Relaxed structures: WMoSe2Te2

The amount of Sb in WMoSe2Te2 was varied, by putting it in place of one Te atom (site 2 of 4) in cells of 36 and 12 atoms. In each cell the atoms and the lattice relaxed.

WMoSe2Te2 (P3m1), relaxed in r2SCAN+rVV10 (VASP):
{"group": "P3m1", "cell": {"a": 3.424, "c": 27.402}, "sites": [["Mo", "1a", 0, 0, 0.8748], ["Mo", "1c", "2/3", "1/3", 0.6402], ["Se", "1a", 0, 0, 0.051], ["Se", "1a", 0, 0, 0.6989], ["Se", "1c", "2/3", "1/3", 0.8156], ["Se", "1c", "2/3", "1/3", 0.934], ["Te", "1a", 0, 0, 0.1777], ["Te", "1a", 0, 0, 0.5726], ["Te", "1c", "2/3", "1/3", 0.3076], ["Te", "1c", "2/3", "1/3", 0.4426], ["W", "1a", 0, 0, 0.3751], ["W", "1c", "2/3", "1/3", 0.1099]]}

WMoSe2Te2 (P3m1), relaxed in optB88-vdW (CP2K):
{"group": "P3m1", "cell": {"a": 3.482, "c": 27.735}, "sites": [["Mo", "1a", 0, 0, 0.8748], ["Mo", "1c", "2/3", "1/3", 0.6404], ["Se", "1a", 0, 0, 0.0511], ["Se", "1a", 0, 0, 0.699], ["Se", "1c", "2/3", "1/3", 0.8156], ["Se", "1c", "2/3", "1/3", 0.934], ["Te", "1a", 0, 0, 0.1775], ["Te", "1a", 0, 0, 0.5725], ["Te", "1c", "2/3", "1/3", 0.3077], ["Te", "1c", "2/3", "1/3", 0.4426], ["W", "1a", 0, 0, 0.3751], ["W", "1c", "2/3", "1/3", 0.1097]]}

Sb substituting for Te (site 2 of 4) in WMoSe2Te2 (P3m1), 8.33% Sb, relaxed in rev-vdW-DF2 (VASP):
{"group": "P31m", "cell": {"a": 5.913, "c": 27.052}, "sites": [["Mo", "1a", 0, 0, 0.1253], ["Mo", "2b", "1/3", "2/3", 0.1253], ["Mo", "3c", 0, 0.3333, 0.3593], ["Sb", "1a", 0, 0, 0.8171], ["Se", "1a", 0, 0, 0.2995], ["Se", "1a", 0, 0, 0.9514], ["Se", "2b", "1/3", "2/3", 0.2995], ["Se", "2b", "1/3", "2/3", 0.9506], ["Se", "3c", 0, 0.3333, 0.1858], ["Se", "3c", 0, 0.3334, 0.0646], ["Te", "1a", 0, 0, 0.4287], ["Te", "2b", "1/3", "2/3", 0.4287], ["Te", "2b", "1/3", "2/3", 0.8212], ["Te", "3c", 0, 0.333, 0.5558], ["Te", "3c", 0, 0.3338, 0.6944], ["W", "1a", 0, 0, 0.6252], ["W", "2b", "1/3", "2/3", 0.6249], ["W", "3c", 0, 0.329, 0.8908]]}

Sb substituting for Te (site 2 of 4) in WMoSe2Te2 (P3m1), 8.33% Sb, relaxed in optB88-vdW (CP2K):
{"group": "P31m", "cell": {"a": 6.038, "c": 27.589}, "sites": [["Mo", "1a", 0, 0, 0.8756], ["Mo", "2b", "1/3", "2/3", 0.8756], ["Mo", "3c", 0, 0.6666, 0.641], ["Sb", "1a", 0, 0, 0.1794], ["Se", "1a", 0, 0, 0.0495], ["Se", "1a", 0, 0, 0.6997], ["Se", "2b", "1/3", "2/3", 0.0508], ["Se", "2b", "1/3", "2/3", 0.6997], ["Se", "3c", 0, 0.6666, 0.9351], ["Se", "3c", 0, 0.6667, 0.8162], ["Te", "1a", 0, 0, 0.5727], ["Te", "2b", "1/3", "2/3", 0.1762], ["Te", "2b", "1/3", "2/3", 0.5727], ["Te", "3c", 0, 0.6664, 0.3068], ["Te", "3c", 0, 0.6669, 0.4424], ["W", "1a", 0, 0, 0.3746], ["W", "2b", "1/3", "2/3", 0.3748], ["W", "3c", 0, 0.6725, 0.1081]]}

Sb substituting for Te (site 2 of 4) in WMoSe2Te2 (P3m1), 25% Sb, relaxed in rev-vdW-DF2 (VASP):
12
Lattice="3.381 0 0 -1.6905 -2.928 0 0 0 -27.4405" pbc="T T T"
Se 0 -1.952 -25.62
Mo 1.691 -0.976 -23.971
Se 0 -1.952 -22.319
Se 1.691 -0.976 -19.195
Mo 0 -1.952 -17.561
Te 1.691 -0.976 -15.672
Te 0 -1.952 -12.226
W 1.691 -0.976 -10.34
Te 0 -1.952 -8.447
Sb 1.691 -0.976 -5.038
W 0 -1.952 -2.94
Se 1.691 -0.976 -1.314

Sb substituting for Te (site 2 of 4) in WMoSe2Te2 (P3m1), 25% Sb, relaxed in optB88-vdW (CP2K):
12
Lattice="3.4515 0 0 -1.7258 -2.9891 0 0 0 -27.9565" pbc="T T T"
Se 0 -1.993 -26.08
Mo 1.726 -0.996 -24.43
Se 0 -1.993 -22.779
Se 1.726 -0.996 -19.553
Mo 0 -1.993 -17.921
Te 1.726 -0.996 -16.023
Te 0 -1.993 -12.416
W 1.726 -0.996 -10.534
Te 0 -1.993 -8.646
Sb 1.726 -0.996 -5.04
W 0 -1.993 -2.965
Se 1.726 -0.996 -1.351
